Crystal record: Y2ScGa6 (P6/mmm)

The starting structure is a calculated one from the Alexandria database (agm005600372).

Method
r2SCAN: meta-GGA DFT (our DFT code), gave the structure
HSE06: hybrid DFT (our DFT code), relaxed for itself
PBEsol: plane-wave DFT (our DFT code), relaxed for itself
PET-OMAD-S: machine-learned potential, relaxed for itself

Computing times, on virtual CPUs of a shared AMD EPYC server
Method | k-points | One run
r2SCAN (our DFT code) | 5×5×8 | 35 s on 1 CPU
r2SCAN (VASP) | 5×5×8 | not given
PBEsol (our DFT code) | 5×5×8 | 17 s on 1 CPU
LAK (VASP) | 5×5×8 | not given
TM (VASP) | 5×5×8 | not given
HSE06 (our DFT code) | 5×5×8 | 45 s on 6 CPUs
PET-OMAD-S | n/a | under 1 s on 1 CPU
One run is the wall time to compute the 9-atom cell from scratch, at fixed geometry with those k-points, plus any analysis of its bands, orbitals and charges, which differs between methods.

HSE06 tends to make a metal's bands too wide and its moments too large, so a GGA is often nearer to measurement. The density of states is a broadened average over interpolated bands, and can be 20% or more from the value at the Fermi level itself.

Structure
{"space_group": "P6/mmm (No. 191)", "abc_angstrom": [7.184, 7.184, 4.048], "angles": [90, 90, 120], "sites": [["Sc", "1a", 0, 0, 0], ["Ga", "6k", 0, 0.3311, 0.5], ["Y", "2c", 0.3333, 0.6667, 0]]}

Properties
Property | r2SCAN | HSE06 | PBEsol | PET-OMAD-S
Formation energy (eV/atom) | −0.710 | −0.686 | −0.653 | −0.651
Volume per atom (Å³) | 20.10 | 20.26 | 19.41 | 19.42
Bulk modulus (GPa) | n/a | 81 | 75 | 75
Density of states at E_F (states/eV per atom) | 0.39 | 0.35 | 0.52 | n/a
Shear modulus (GPa) | n/a | 62 | 47 | 45
Debye temperature from elasticity (K) | n/a | 392 | 339 | 336
Highest phonon at Γ (cm⁻¹) | n/a | n/a | 295 | 298

It has no band gap in r2SCAN, and the states at the Fermi level are mainly Y d, Ga p and Sc d. It has none in HSE06 either.

Stability
At 0 K, PBEsol finds an imaginary vibration in a supercell of 108 atoms, which may only come from too few k-points, though HSE06 finds no imaginary vibration at the zone centre.